Relaxed structures: HgZn3Te4

Films of HgZn3Te4 with (010) faces were cut to different thicknesses. Each has the bulk's composition, and bare surfaces. Indices refer to the conventional cell of the ordered crystal (Cm). On the cubic axes of the simpler crystal in which Zn and Hg aren't told apart, (010) is of the type {110}. The in-plane lattice was held at the bulk's, and all atoms relaxed.

HgZn3Te4 (Cm), relaxed in HSE06:
{"group": "Cm", "cell": {"a": 14.647, "b": 4.416, "c": 7.657, "beta": 99.94}, "sites": [["Hg", "2a", 0.3767, 0, 0.1276], ["Te", "2a", 0.06, 0, 0.686], ["Te", "2a", 0.0721, 0.5, 0.1907], ["Te", "2a", 0.3062, 0.5, 0.9212], ["Te", "2a", 0.3112, 0, 0.4511], ["Zn", "2a", 0.1221, 0.5, 0.8695], ["Zn", "2a", 0.1265, 0, 0.3795], ["Zn", "2a", 0.3752, 0.5, 0.6245]]}

HgZn3Te4 (Cm), relaxed in r2SCAN:
{"group": "Cm", "cell": {"a": 14.597, "b": 4.396, "c": 7.633, "beta": 99.89}, "sites": [["Hg", "2a", 0.3773, 0, 0.1282], ["Te", "2a", 0.0594, 0, 0.6857], ["Te", "2a", 0.0734, 0.5, 0.191], ["Te", "2a", 0.3054, 0.5, 0.9194], ["Te", "2a", 0.311, 0, 0.4525], ["Zn", "2a", 0.1217, 0.5, 0.8686], ["Zn", "2a", 0.1267, 0, 0.3801], ["Zn", "2a", 0.3751, 0.5, 0.6246]]}

HgZn3Te4 (Cm), relaxed in r2SCAN+D3(BJ):
{"group": "Cm", "cell": {"a": 14.51, "b": 4.368, "c": 7.586, "beta": 99.89}, "sites": [["Hg", "2a", 0.3775, 0, 0.1285], ["Te", "2a", 0.0594, 0, 0.6856], ["Te", "2a", 0.0736, 0.5, 0.1909], ["Te", "2a", 0.3053, 0.5, 0.9193], ["Te", "2a", 0.3109, 0, 0.4526], ["Zn", "2a", 0.1216, 0.5, 0.8684], ["Zn", "2a", 0.1266, 0, 0.3802], ["Zn", "2a", 0.3751, 0.5, 0.6244]]}

The (010) surface of HgZn3Te4 (Cm), 4.4 Å film, relaxed in HSE06:
16
Lattice="7.6573 -0.0007 0 -2.5264 14.4272 0 0 0 15.1814" pbc="T T F"
Te 3.917 2.908 6.219
Te -0.975 10.079 6.207
Te 4.046 13.517 6.228
Te 1.471 6.479 6.418
Hg 6.203 1.67 7.21
Zn -1.411 12.47 7.171
Zn 3.626 5.271 7.294
Zn 1.101 8.919 7.293
Zn 2.364 1.706 7.889
Zn 2.362 12.484 7.887
Zn -0.148 5.257 8.011
Hg 4.94 8.884 7.972
Te 0.208 13.692 8.763
Te 0.288 2.865 8.974
Te 5.309 6.304 8.954
Te 2.654 10.122 8.963

The (010) surface of HgZn3Te4 (Cm), 4.4 Å film, relaxed in PBEsol:
16
Lattice="7.5672 0.0001 0 -2.4952 14.2574 0 0 0 15.1814" pbc="T T F"
Te 3.862 2.882 6.215
Te -0.954 9.964 6.199
Te 4.005 13.346 6.229
Te 1.455 6.408 6.419
Hg 6.127 1.648 7.221
Zn -1.388 12.318 7.183
Zn 3.578 5.21 7.306
Zn 1.086 8.818 7.303
Zn 2.333 1.689 7.878
Zn 2.331 12.338 7.875
Zn -0.14 5.189 7.999
Hg 4.88 8.777 7.96
Te 0.208 13.537 8.763
Te 0.293 2.835 8.983
Te 5.253 6.218 8.952
Te 2.615 10.011 8.966

The (010) surface of HgZn3Te4 (Cm), 4.4 Å film, relaxed in r2SCAN:
16
Lattice="7.6338 0.0033 0 -2.5111 14.3796 0 0 0 15.1814" pbc="T T F"
Te 3.896 2.911 6.213
Te -0.951 10.051 6.199
Te 4.044 13.459 6.231
Te 1.472 6.467 6.44
Hg 6.181 1.665 7.221
Zn -1.398 12.422 7.171
Zn 3.612 5.253 7.304
Zn 1.098 8.897 7.308
Zn 2.354 1.707 7.874
Zn 2.356 12.443 7.878
Zn -0.142 5.233 8.01
Hg 4.926 8.855 7.96
Te 0.216 13.657 8.741
Te 0.304 2.862 8.982
Te 5.299 6.27 8.95
Te 2.641 10.101 8.968

The (010) surface of HgZn3Te4 (Cm), 6.5 Å film, relaxed in HSE06:
24
Lattice="7.6573 -0.0007 0 -2.5264 14.4272 0 0 0 17.3628" pbc="T T F"
Te -1.113 10.007 6.206
Te 3.681 2.769 6.321
Te 1.289 6.362 6.368
Te 3.915 13.366 6.351
Hg 6.125 1.628 6.881
Zn 1.11 8.886 6.945
Zn 3.573 5.28 6.986
Zn -1.378 12.478 6.976
Zn 2.714 1.977 8.681
Te 0.208 2.884 8.681
Zn 0.219 5.565 8.681
Te 5.273 6.329 8.681
Hg 5.436 9.202 8.681
Te 2.676 10.039 8.681
Zn 2.781 12.722 8.681
Te 0.222 13.67 8.681
Zn 3.573 5.28 10.377
Zn 1.11 8.886 10.418
Zn -1.378 12.478 10.387
Hg 6.125 1.628 10.481
Te 3.681 2.769 11.041
Te 1.289 6.362 10.995
Te 3.915 13.366 11.012
Te -1.113 10.007 11.157

The (010) surface of HgZn3Te4 (Cm), 6.5 Å film, relaxed in PBEsol:
24
Lattice="7.5672 0.0001 0 -2.4952 14.2574 0 0 0 17.3628" pbc="T T F"
Te -1.09 9.894 6.21
Te 3.614 2.739 6.338
Te 1.266 6.287 6.385
Te 3.868 13.186 6.369
Hg 6.04 1.6 6.926
Zn 3.516 5.214 7.043
Zn 1.09 8.778 6.995
Zn -1.363 12.322 7.03
Zn 2.694 1.962 8.681
Te 0.221 2.863 8.681
Zn 0.234 5.51 8.681
Te 5.23 6.26 8.681
Hg 5.399 9.11 8.681
Te 2.659 9.933 8.681
Zn 2.759 12.583 8.681
Te 0.239 13.524 8.681
Zn 3.516 5.214 10.32
Zn -1.363 12.322 10.333
Hg 6.04 1.6 10.437
Zn 1.09 8.778 10.367
Te 3.614 2.739 11.024
Te 1.266 6.287 10.978
Te 3.868 13.186 10.994
Te -1.09 9.894 11.153

The (010) surface of HgZn3Te4 (Cm), 6.5 Å film, relaxed in r2SCAN:
24
Lattice="7.6338 0.0033 0 -2.5111 14.3796 0 0 0 17.3628" pbc="T T F"
Te -1.081 9.986 6.193
Te 3.653 2.77 6.329
Te 1.286 6.348 6.379
Te 3.913 13.304 6.363
Hg 6.093 1.616 6.906
Zn 3.548 5.261 7.02
Zn 1.108 8.855 6.972
Zn -1.369 12.429 7.006
Zn 2.707 1.978 8.681
Te 0.219 2.888 8.681
Zn 0.223 5.554 8.681
Te 5.262 6.308 8.681
Hg 5.46 9.193 8.681
Te 2.677 10.008 8.681
Zn 2.778 12.676 8.681
Te 0.234 13.632 8.681
Zn 3.548 5.261 10.343
Zn 1.108 8.855 10.391
Zn -1.369 12.429 10.356
Hg 6.093 1.616 10.456
Te 3.653 2.77 11.034
Te 1.286 6.348 10.984
Te 3.913 13.304 11
Te -1.081 9.986 11.17

The (010) surface of HgZn3Te4 (Cm), 8.7 Å film, relaxed in HSE06:
32
Lattice="7.6573 -0.0007 0 -2.5264 14.4272 0 0 0 19.5442" pbc="T T F"
Te -1.092 10.02 6.107
Te 3.714 2.766 6.23
Te 3.885 13.37 6.313
Te 1.31 6.374 6.354
Hg 6.112 1.615 6.981
Zn 1.048 8.871 7.046
Zn -1.45 12.433 7.036
Zn 3.545 5.225 7.065
Hg 5.246 9.094 8.386
Zn 2.657 1.891 8.478
Zn 2.667 12.686 8.547
Zn 0.16 5.513 8.561
Te 5.234 6.275 8.749
Te 0.139 13.63 8.722
Te 0.192 2.849 8.753
Te 2.589 10.014 8.797
Te 3.852 2.801 10.747
Te 1.403 6.416 10.822
Te -1.071 10.062 10.791
Te 3.971 13.488 10.795
Zn 3.93 5.472 10.997
Zn -1.103 12.726 10.983
Zn 1.394 9.104 11.066
Hg 6.509 1.881 11.158
Zn 2.311 1.657 12.498
Zn -0.187 5.219 12.508
Zn 2.282 12.438 12.479
Hg 4.849 8.829 12.563
Te 5.148 6.156 13.231
Te 0.047 13.588 13.19
Te 2.451 9.979 13.314
Te 0.171 2.807 13.437

The (010) surface of HgZn3Te4 (Cm), 8.7 Å film, relaxed in PBEsol:
32
Lattice="7.5672 0.0001 0 -2.4952 14.2574 0 0 0 19.5442" pbc="T T F"
Te -1.07 9.906 6.117
Te 3.651 2.735 6.253
Te 1.287 6.301 6.385
Te 3.834 13.188 6.353
Hg 6.026 1.586 7.037
Zn 3.488 5.157 7.121
Zn 1.023 8.766 7.101
Zn -1.436 12.27 7.091
Hg 5.2 8.999 8.403
Zn 2.638 1.871 8.491
Zn 0.171 5.459 8.584
Zn 2.639 12.542 8.578
Te 0.145 13.477 8.739
Te 0.205 2.827 8.771
Te 5.183 6.199 8.762
Te 2.559 9.904 8.822
Te 3.807 2.775 10.722
Te 1.393 6.348 10.805
Te -1.042 9.956 10.773
Te 3.936 13.327 10.782
Zn 3.886 5.413 10.966
Zn -1.077 12.588 10.96
Hg 6.448 1.871 11.141
Zn 1.39 9 11.053
Zn 2.27 1.638 12.443
Zn 2.241 12.286 12.424
Zn -0.188 5.141 12.453
Hg 4.779 8.715 12.507
Te 5.082 6.059 13.191
Te 0.04 13.43 13.159
Te 2.404 9.864 13.291
Te 0.177 2.777 13.427

The (010) surface of HgZn3Te4 (Cm), 8.7 Å film, relaxed in r2SCAN:
32
Lattice="7.6338 0.0033 0 -2.5111 14.3796 0 0 0 19.5442" pbc="T T F"
Te -1.057 10.001 6.09
Te 3.686 2.764 6.239
Te 3.878 13.306 6.336
Te 1.308 6.361 6.379
Hg 6.079 1.603 7.016
Zn 3.523 5.203 7.095
Zn 1.043 8.844 7.073
Zn -1.441 12.38 7.058
Hg 5.248 9.074 8.37
Zn 2.652 1.889 8.483
Zn 0.17 5.502 8.581
Zn 2.663 12.645 8.565
Te 5.225 6.249 8.749
Te 0.147 13.592 8.716
Te 0.204 2.851 8.764
Te 2.582 9.985 8.808
Te 3.838 2.796 10.737
Te 1.403 6.402 10.828
Te -1.051 10.041 10.78
Te 3.969 13.438 10.795
Zn 3.919 5.455 10.979
Zn -1.086 12.692 10.963
Zn 1.396 9.079 11.062
Hg 6.503 1.885 11.174
Zn 2.267 12.393 12.45
Zn 2.299 1.655 12.471
Zn -0.186 5.19 12.487
Hg 4.824 8.793 12.528
Te 5.134 6.116 13.208
Te 0.052 13.551 13.165
Te 2.43 9.954 13.306
Te 0.198 2.811 13.454

The (010) surface of HgZn3Te4 (Cm), 10.9 Å film, relaxed in HSE06:
40
Lattice="7.6573 -0.0007 0 -2.5264 14.4272 0 0 0 21.7255" pbc="T T F"
Te -1.134 10.002 6.117
Te 3.65 2.739 6.271
Te 3.866 13.324 6.337
Te 1.266 6.347 6.355
Hg 6.061 1.575 6.892
Zn 3.513 5.219 7.034
Zn 1.029 8.856 6.978
Zn -1.447 12.423 7.021
Hg 5.278 9.107 8.467
Zn 2.645 1.894 8.572
Te 0.17 2.848 8.615
Zn 0.139 5.513 8.599
Zn 2.678 12.672 8.612
Te 5.216 6.272 8.697
Te 2.592 10.003 8.698
Te 0.15 13.628 8.694
Hg 6.442 1.856 10.863
Te 3.769 2.781 10.863
Zn 3.875 5.463 10.863
Te 1.344 6.381 10.863
Zn 1.382 9.056 10.863
Te -1.093 10.034 10.863
Zn -1.122 12.704 10.863
Te 3.946 13.447 10.863
Te 5.216 6.272 13.029
Te 2.592 10.003 13.028
Te 0.15 13.628 13.031
Te 0.17 2.848 13.11
Zn 0.139 5.513 13.126
Zn 2.678 12.672 13.114
Zn 2.645 1.894 13.154
Hg 5.278 9.107 13.258
Zn 3.513 5.219 14.692
Zn 1.029 8.856 14.747
Zn -1.447 12.423 14.705
Hg 6.061 1.575 14.833
Te 1.266 6.347 15.37
Te 3.866 13.324 15.389
Te 3.65 2.739 15.455
Te -1.134 10.002 15.608

The (010) surface of HgZn3Te4 (Cm), 10.9 Å film, relaxed in PBEsol:
40
Lattice="7.5672 0.0001 0 -2.4952 14.2574 0 0 0 21.7255" pbc="T T F"
Te -1.112 9.89 6.141
Te 3.583 2.708 6.313
Te 1.241 6.271 6.402
Te 3.818 13.143 6.387
Hg 5.976 1.546 6.959
Zn 1.004 8.749 7.045
Zn 3.456 5.152 7.109
Zn -1.431 12.264 7.093
Hg 5.233 9.01 8.492
Zn 2.619 1.876 8.601
Te 0.178 2.824 8.642
Zn 0.146 5.454 8.633
Zn 2.649 12.527 8.646
Te 5.164 6.196 8.728
Te 2.565 9.891 8.727
Te 0.159 13.477 8.725
Hg 6.359 1.831 10.863
Te 3.713 2.756 10.863
Zn 3.83 5.404 10.863
Te 1.332 6.31 10.863
Zn 1.378 8.948 10.863
Te -1.06 9.928 10.863
Zn -1.1 12.564 10.863
Te 3.907 13.277 10.863
Te 5.164 6.196 12.998
Te 2.565 9.891 12.999
Te 0.159 13.477 13
Zn 2.619 1.876 13.125
Te 0.178 2.824 13.084
Zn 0.146 5.454 13.092
Zn 2.649 12.527 13.079
Hg 5.233 9.01 13.233
Zn 3.456 5.152 14.617
Zn -1.431 12.264 14.632
Zn 1.004 8.749 14.681
Hg 5.976 1.546 14.767
Te 1.241 6.271 15.324
Te 3.818 13.143 15.339
Te 3.583 2.708 15.412
Te -1.112 9.89 15.584

The (010) surface of HgZn3Te4 (Cm), 10.9 Å film, relaxed in r2SCAN:
40
Lattice="7.6338 0.0033 0 -2.5111 14.3796 0 0 0 21.7255" pbc="T T F"
Te -1.101 9.983 6.11
Te 3.621 2.738 6.288
Te 1.263 6.335 6.38
Te 3.863 13.26 6.363
Hg 6.028 1.56 6.926
Zn 1.024 8.828 7.011
Zn 3.489 5.198 7.072
Zn -1.437 12.372 7.056
Hg 5.284 9.086 8.462
Zn 2.637 1.893 8.583
Te 0.18 2.85 8.621
Zn 0.145 5.5 8.615
Zn 2.674 12.628 8.629
Te 5.204 6.244 8.707
Te 2.586 9.972 8.709
Te 0.16 13.59 8.703
Hg 6.419 1.852 10.863
Te 3.746 2.78 10.863
Zn 3.862 5.45 10.863
Te 1.344 6.368 10.863
Zn 1.389 9.028 10.863
Te -1.067 10.013 10.863
Zn -1.105 12.669 10.863
Te 3.945 13.392 10.863
Te 5.204 6.244 13.019
Te 2.586 9.972 13.017
Te 0.16 13.59 13.022
Zn 2.637 1.893 13.143
Te 0.18 2.85 13.105
Zn 0.145 5.5 13.111
Zn 2.674 12.628 13.097
Hg 5.284 9.086 13.263
Zn 3.489 5.198 14.653
Zn 1.024 8.828 14.715
Zn -1.437 12.372 14.669
Hg 6.028 1.56 14.799
Te 1.263 6.335 15.346
Te 3.621 2.738 15.438
Te 3.863 13.26 15.363
Te -1.101 9.983 15.616

The (010) surface of HgZn3Te4 (Cm), 10.9 Å film, relaxed in r2SCAN+D3(BJ):
40
Lattice="7.5857 0.0013 0 -2.4989 14.2923 0 0 0 21.7255" pbc="T T F"
Te -1.1 9.92 6.108
Te 3.591 2.713 6.289
Te 1.246 6.29 6.382
Te 3.823 13.172 6.366
Hg 5.996 1.553 6.942
Zn 1.017 8.775 7.019
Zn 3.466 5.164 7.081
Zn -1.433 12.298 7.065
Hg 5.257 9.036 8.469
Zn 2.627 1.881 8.589
Te 0.182 2.835 8.635
Zn 0.144 5.472 8.623
Zn 2.653 12.553 8.636
Te 5.169 6.206 8.716
Te 2.57 9.91 8.719
Te 0.154 13.508 8.713
Hg 6.378 1.836 10.863
Te 3.721 2.763 10.863
Zn 3.838 5.419 10.863
Te 1.333 6.328 10.863
Zn 1.382 8.971 10.863
Te -1.062 9.952 10.863
Zn -1.101 12.595 10.863
Te 3.915 13.306 10.863
Te 5.169 6.206 13.009
Te 2.57 9.91 13.007
Te 0.154 13.508 13.012
Zn 2.627 1.881 13.136
Te 0.182 2.835 13.09
Zn 0.144 5.472 13.103
Zn 2.653 12.553 13.089
Hg 5.257 9.036 13.257
Zn 3.466 5.164 14.644
Zn 1.017 8.775 14.706
Zn -1.433 12.298 14.661
Hg 5.996 1.553 14.783
Te 1.246 6.29 15.344
Te 3.591 2.713 15.437
Te 3.823 13.172 15.359
Te -1.1 9.92 15.618
